Crystal record: SrScIr2Ga2 (P-3m1)

This crystal was modelled from SrScPt2Ga2 (P-3m1) by replacing Pt by Ir.

Method
Structure relaxed by r2SCAN in our DFT code. Relaxed separately: the hybrid HSE06 (our DFT code), PBEsol (our DFT code) and the machine-learned potential SevenNet-l3i5.

Computing times, on virtual CPUs of a shared AMD EPYC server
Method | k-points | One run
r2SCAN (our DFT code) | 11×11×6 | 59 s on 1 CPU
r2SCAN (VASP) | 11×11×6 | not given
PBEsol (our DFT code) | 11×11×6 | 35 s on 1 CPU
r2SCAN+rVV10 (our DFT code) | 11×11×6 | 32 s on 1 CPU
HSEsol (our DFT code) | 9×9×5 | 34 s on 6 CPUs
HSE06 (our DFT code) | 9×9×5 | 38 s on 6 CPUs
SevenNet-l3i5 | n/a | under 1 s on 1 CPU
One run is the wall time to compute the 6-atom cell from scratch, at fixed geometry with those k-points, plus any analysis of its bands, orbitals and charges, which differs between methods.

HSE06 tends to make a metal's bands too wide and its moments too large, so a GGA is often nearer to measurement. The density of states is a broadened average over interpolated bands, and can be 20% or more from the value at the Fermi level itself.

Structure
The crystal is trigonal (P-3m1). Its primitive cell in extended XYZ format, in Å:
6
Lattice="4.3759 0 0 -2.1879 3.7896 0 0 0 7.3566" pbc="T T T"
Sc 0 0 3.678
Ga 0 2.526 5.197
Ga 2.188 1.263 2.16
Sr 0 0 0
Ir 0 2.526 2.604
Ir 2.188 1.263 4.753

Properties
Property | Method and value
Formation energy (eV/atom) | r2SCAN gives −0.777, HSE06 gives −0.787, PBEsol gives −0.675, SevenNet-l3i5 gives −0.671
Volume per atom (Å³) | r2SCAN gives 20.33, HSE06 gives 20.40, PBEsol gives 19.83, SevenNet-l3i5 gives 20.65
Bulk modulus (GPa) | r2SCAN gives 87, HSE06 gives 85, PBEsol gives 87, SevenNet-l3i5 gives 77
Density of states at E_F (states/eV per atom) | r2SCAN gives 0.31, HSE06 gives 0.25, PBEsol gives 0.33
Shear modulus (GPa) | r2SCAN gives 43, HSE06 gives 46, PBEsol gives 43, SevenNet-l3i5 gives 25
Debye temperature from elasticity (K) | r2SCAN gives 266, HSE06 gives 276, PBEsol gives 265, SevenNet-l3i5 gives 205
Highest phonon at Γ (cm⁻¹) | HSE06 gives 268, PBEsol gives 256, SevenNet-l3i5 gives 191

It has no band gap in r2SCAN. It has none in HSEsol or HSE06 either.

Stability
At 0 K, PBEsol finds no imaginary vibration at the zone centre.